Relaxed structures: MgScIrPt

In MgScIrPt, every Mg atom was replaced by Al, Zn or Ag. Each began in the structure of MgScIrPt, and the atoms and the lattice relaxed within its symmetry.

MgScIrPt (F-43m), relaxed in SCAN+rVV10 (VASP):
{"group": "F-43m", "cell": {"a": 6.281}, "sites": [["Ir", "4c", 0.25, 0.25, 0.25], ["Mg", "4b", 0, 0, 0.5], ["Pt", "4d", 0.25, 0.25, 0.75], ["Sc", "4a", 0, 0, 0]]}

MgScIrPt (F-43m), relaxed in r2SCAN+rVV10 (our DFT code):
{"group": "F-43m", "cell": {"a": 6.33}, "sites": [["Ir", "4c", 0.25, 0.25, 0.25], ["Mg", "4b", 0, 0, 0.5], ["Pt", "4d", 0.25, 0.25, 0.75], ["Sc", "4a", 0, 0, 0]]}

MgScIrPt (F-43m), relaxed in HSE06 (our DFT code):
{"group": "F-43m", "cell": {"a": 6.34}, "sites": [["Ir", "4c", 0.25, 0.25, 0.25], ["Mg", "4b", 0, 0, 0.5], ["Pt", "4d", 0.25, 0.25, 0.75], ["Sc", "4a", 0, 0, 0]]}

AlScIrPt (F-43m), unstable to distortion according to a learned potential, relaxed in PBEsol (our DFT code):
{"group": "F-43m", "cell": {"a": 6.25}, "sites": [["Al", "4b", 0, 0, 0.5], ["Ir", "4c", 0.25, 0.25, 0.25], ["Pt", "4d", 0.25, 0.25, 0.75], ["Sc", "4a", 0, 0, 0]]}

AlScIrPt (F-43m), unstable to distortion according to a learned potential, relaxed in LDA (GPAW):
{"group": "F-43m", "cell": {"a": 6.201}, "sites": [["Al", "4b", 0, 0, 0.5], ["Ir", "4c", 0.25, 0.25, 0.25], ["Pt", "4d", 0.25, 0.25, 0.75], ["Sc", "4a", 0, 0, 0]]}

AlScIrPt (F-43m), unstable to distortion according to a learned potential, relaxed in r2SCAN+rVV10 (our DFT code):
{"group": "F-43m", "cell": {"a": 6.261}, "sites": [["Al", "4b", 0, 0, 0.5], ["Ir", "4c", 0.25, 0.25, 0.25], ["Pt", "4d", 0.25, 0.25, 0.75], ["Sc", "4a", 0, 0, 0]]}

AlScIrPt (F-43m), unstable to distortion according to a learned potential, relaxed in HSE06 (our DFT code):
{"group": "F-43m", "cell": {"a": 6.27}, "sites": [["Al", "4b", 0, 0, 0.5], ["Ir", "4c", 0.25, 0.25, 0.25], ["Pt", "4d", 0.25, 0.25, 0.75], ["Sc", "4a", 0, 0, 0]]}

ZnScIrPt (F-43m), relaxed in LDA (GPAW):
{"group": "F-43m", "cell": {"a": 6.157}, "sites": [["Ir", "4c", 0.25, 0.25, 0.25], ["Pt", "4d", 0.25, 0.25, 0.75], ["Sc", "4a", 0, 0, 0], ["Zn", "4b", 0, 0, 0.5]]}

ZnScIrPt (F-43m), relaxed in SCAN+rVV10 (VASP):
{"group": "F-43m", "cell": {"a": 6.192}, "sites": [["Ir", "4c", 0.25, 0.25, 0.25], ["Pt", "4d", 0.25, 0.25, 0.75], ["Sc", "4a", 0, 0, 0], ["Zn", "4b", 0, 0, 0.5]]}

ZnScIrPt (F-43m), relaxed in r2SCAN+rVV10 (our DFT code):
{"group": "F-43m", "cell": {"a": 6.231}, "sites": [["Ir", "4c", 0.25, 0.25, 0.25], ["Pt", "4d", 0.25, 0.25, 0.75], ["Sc", "4a", 0, 0, 0], ["Zn", "4b", 0, 0, 0.5]]}

ZnScIrPt (F-43m), relaxed in HSE06 (our DFT code):
{"group": "F-43m", "cell": {"a": 6.255}, "sites": [["Ir", "4c", 0.25, 0.25, 0.25], ["Pt", "4d", 0.25, 0.25, 0.75], ["Sc", "4a", 0, 0, 0], ["Zn", "4b", 0, 0, 0.5]]}

AgScIrPt (F-43m), unstable to distortion according to a learned potential, relaxed in PBEsol (our DFT code):
{"group": "F-43m", "cell": {"a": 6.357}, "sites": [["Ag", "4b", 0, 0, 0.5], ["Ir", "4c", 0.25, 0.25, 0.25], ["Pt", "4d", 0.25, 0.25, 0.75], ["Sc", "4a", 0, 0, 0]]}

AgScIrPt (F-43m), unstable to distortion according to a learned potential, relaxed in LDA (GPAW):
{"group": "F-43m", "cell": {"a": 6.298}, "sites": [["Ag", "4b", 0, 0, 0.5], ["Ir", "4c", 0.25, 0.25, 0.25], ["Pt", "4d", 0.25, 0.25, 0.75], ["Sc", "4a", 0, 0, 0]]}

AgScIrPt (F-43m), unstable to distortion according to a learned potential, relaxed in r2SCAN+rVV10 (our DFT code):
{"group": "F-43m", "cell": {"a": 6.378}, "sites": [["Ag", "4b", 0, 0, 0.5], ["Ir", "4c", 0.25, 0.25, 0.25], ["Pt", "4d", 0.25, 0.25, 0.75], ["Sc", "4a", 0, 0, 0]]}

AgScIrPt (F-43m), unstable to distortion according to a learned potential, relaxed in HSE06 (our DFT code):
{"group": "F-43m", "cell": {"a": 6.402}, "sites": [["Ag", "4b", 0, 0, 0.5], ["Ir", "4c", 0.25, 0.25, 0.25], ["Pt", "4d", 0.25, 0.25, 0.75], ["Sc", "4a", 0, 0, 0]]}

AlScIrPt (F-43m), held on the lattice of MgScIrPt, relaxed in r2SCAN (our DFT code):
{"group": "F-43m", "cell": {"a": 6.353}, "sites": [["Al", "4b", 0, 0, 0.5], ["Ir", "4c", 0.25, 0.25, 0.25], ["Pt", "4d", 0.25, 0.25, 0.75], ["Sc", "4a", 0, 0, 0]]}

AlScIrPt (F-43m), held on the lattice of MgScIrPt, relaxed in PBEsol (our DFT code):
{"group": "F-43m", "cell": {"a": 6.32}, "sites": [["Al", "4b", 0, 0, 0.5], ["Ir", "4c", 0.25, 0.25, 0.25], ["Pt", "4d", 0.25, 0.25, 0.75], ["Sc", "4a", 0, 0, 0]]}

AlScIrPt (F-43m), held on the lattice of MgScIrPt, relaxed in LDA (GPAW):
{"group": "F-43m", "cell": {"a": 6.26}, "sites": [["Al", "4b", 0, 0, 0.5], ["Ir", "4c", 0.25, 0.25, 0.25], ["Pt", "4d", 0.25, 0.25, 0.75], ["Sc", "4a", 0, 0, 0]]}

AlScIrPt (F-43m), held on the lattice of MgScIrPt, relaxed in r2SCAN+rVV10 (our DFT code):
{"group": "F-43m", "cell": {"a": 6.33}, "sites": [["Al", "4b", 0, 0, 0.5], ["Ir", "4c", 0.25, 0.25, 0.25], ["Pt", "4d", 0.25, 0.25, 0.75], ["Sc", "4a", 0, 0, 0]]}

AlScIrPt (F-43m), held on the lattice of MgScIrPt, relaxed in HSE06 (our DFT code):
{"group": "F-43m", "cell": {"a": 6.34}, "sites": [["Al", "4b", 0, 0, 0.5], ["Ir", "4c", 0.25, 0.25, 0.25], ["Pt", "4d", 0.25, 0.25, 0.75], ["Sc", "4a", 0, 0, 0]]}
